Relaxed structures: Rb2AgAsO4

In Rb2AgAsO4, every As atom was replaced by P or Sb. Each began in the structure of Rb2AgAsO4, and the atoms and the lattice relaxed within its symmetry.

Rb2AgSbO4 (P21/m), held on the lattice of Rb2AgAsO4, relaxed in PBEsol (VASP):
{"group": "P2_1/m", "cell": {"a": 5.889, "b": 5.937, "c": 8.049, "beta": 93.19}, "sites": [["Ag", "2e", 0.341, 0.25, 0.004], ["O", "2e", 0.0481, 0.25, 0.162], ["O", "2e", 0.1872, 0.75, 0.5038], ["O", "4f", 0.4194, 0.0045, 0.7961], ["Rb", "2e", 0.1727, 0.75, 0.1793], ["Rb", "2e", 0.2976, 0.25, 0.4906], ["Sb", "2e", 0.2349, 0.75, 0.7376]]}
